Computed properties of Ru13Sn3 (Pm-3m)

Ru13Sn3 was modelled from Fe13Ge3 (Pm-3m) by replacing Ge by Sn, then replacing Fe by Ru.

How was it computed?
PBEsol: plane-wave DFT (VASP), gave the structure
PET-OMat-S: machine-learned potential, relaxed for itself
OFR2: meta-GGA DFT (VASP), at the PBEsol geometry
r2SCAN: meta-GGA DFT (VASP), relaxed for itself

Computing times, on virtual CPUs of a shared Intel Xeon server
Method | k-points | One run
PBEsol (VASP) | 5×5×5 | not given
OFR2 (VASP) | 5×5×5 | not given
r2SCAN (VASP) | 5×5×5 | not given
PET-OMat-S | n/a | under 1 s on 1 CPU
PBEsol+DMFT (w2dynamics) | 6×6×6 | 14 min on 16 CPUs
One run is the wall time to compute the 16-atom cell from scratch, at fixed geometry with those k-points, plus any analysis of its bands, orbitals and charges, which differs between methods. DMFT's k-points and times are for primitive cells, which can have fewer atoms, and one run covers its bands and all the iterations of its loop.

A machine-learned potential finds that this structure, once disturbed, distorts and gains at least 260 meV per atom. OFR2 is an orbital-free form of r2SCAN, made for metals, which takes the density's Laplacian in place of the kinetic energy density. The density of states is a broadened average over interpolated bands, and can be 20% or more from the value at the Fermi level itself. Bulk Ru13Sn3 was computed with parallel spins. At its relaxed geometry under PBEsol, the lower of two antiparallel starts ends within 15 meV per magnetic atom, so the true order is left open.

Where are the atoms?
The crystal is cubic, Pm-3m (No. 221), with a = 6.177 Å. Its sites are Ru 1a (0, 0, 0), 1b (1/2, 1/2, 1/2), 3c (0, 1/2, 1/2), 8g (0.254, 0.254, 0.254); Sn 3d (0, 0, 1/2).

What does the calculation predict?
Property | PBEsol | PET-OMat-S | OFR2 | r2SCAN
Formation energy (eV/atom) | 0.414 | 0.396 | n/a | n/a
Spin moment per atom (μB) | 0.40 | n/a | 0.68 | 1.09
Volume per atom (Å³) | 14.73 | 15.28 | n/a | n/a
Density of states within 0.4 eV of E_F (states/eV per atom) | 1.54 | n/a | 1.28 | 0.81

It has no band gap in PBEsol, and the states at the Fermi level are mainly Ru d. Dynamical mean-field theory (PBEsol+DMFT in w2dynamics; U = 4.7 eV and J = 0.62 eV on Ru d) describes the paramagnet at 600 K. Such results depend on U and J. The paramagnet is a metal whose carriers scatter off the localised d electrons of Ru, so no mass enhancement is given. It has unscreened d moments of up to 1.5 μB.

What is known of its stability?
At 0 K, PET-OMat-S finds it unstable against strain. In PBEsol it is unstable against its elements.